Computed properties of RuCo2Ni3Al6 (Pmm2)

The starting structure is that of NiAl (Pm-3m), with 1/3 of the Ni replaced by Co and 1/6 of the Ni replaced by Ru in one ordered arrangement.

Method
Structure relaxed by r2SCAN in our DFT code. Also run on that structure: PBEsol+SOC (VASP). Relaxed separately: the hybrid HSE06 (our DFT code) and PBEsol (our DFT code).

Computing times, on virtual CPUs of a shared AMD EPYC server
Method | k-points | One run
r2SCAN (our DFT code) | 10×5×4 | 2.9 min on 1 CPU
PBEsol (our DFT code) | 10×5×4 | 2 min on 1 CPU
PBEsol+SOC (VASP) | 10×5×4 | not given
SCAN (VASP) | 10×5×4 | not given
TM (VASP) | 10×5×4 | not given
HSE06 (our DFT code) | 10×5×4 | 2.1 min on 8 CPUs
HISS (our DFT code) | 10×5×4 | 1.9 min on 8 CPUs
PBEsol+DMFT (w2dynamics) | 12×6×4 | not given
One run is the wall time to compute the 12-atom cell from scratch, at fixed geometry with those k-points, plus any analysis of its bands, orbitals and charges, which differs between methods. DMFT's k-points and times are for primitive cells, which can have fewer atoms, and one run covers its bands and all the iterations of its loop.

r2SCAN tends to overstate a metal's moments. HSE06 tends to make a metal's bands too wide and its moments too large, so a GGA is often nearer to measurement. The density of states is a broadened average over interpolated bands, and can be 20% or more from the value at the Fermi level itself. The spins were started parallel, and another order may lie lower.

Structure
Orthorhombic, Pmm2 (No. 25), with a = 2.932 Å, b = 5.766 Å, c = 8.474 Å
Al 2h (1/2, 0.255, 0.833), 2h (1/2, 0.259, 0.499), 2h (1/2, 0.253, 0.167)
Co 1b (0, 1/2, 0.669), 1b (0, 1/2, 0.330)
Ni 1a (0, 0, 0.006), 1b (0, 1/2, 0.001), 1a (0, 0, 0.328)
Ru 1a (0, 0, 0.666)

Properties
Property | r2SCAN | HSE06 | PBEsol | PBEsol+SOC
Formation energy (eV/atom) | −0.658 | −0.714 | −0.652 | n/a
Spin moment per atom (μB) | 0.11 | 0.14 | 0.05 | 0.06
Volume per atom (Å³) | 11.94 | 12.02 | 11.86 | n/a
Bulk modulus (GPa) | 183 | n/a | 185 | n/a
Density of states within 0.4 eV of E_F (states/eV per atom) | 0.33 | 0.23 | 0.44 | 0.44
Shear modulus (GPa) | 108 | n/a | 98 | n/a
Debye temperature from elasticity (K) | 592 | n/a | 564 | n/a

It has no band gap in r2SCAN. It has none in HSE06 or HISS either. Dynamical mean-field theory (PBEsol+DMFT in w2dynamics; U = 7.3 eV and J = 0.88 eV on Co d; U = 8.5 eV and J = 0.93 eV on Ni d; U = 4.7 eV and J = 0.62 eV on Ru d) describes the paramagnet at 600 K. Such results depend on U and J. The paramagnet is a Fermi liquid. It has a mass enhancement of 1.3 and no large unscreened d moment.

Stability
At 0 K, PBEsol finds no imaginary vibration at the zone centre.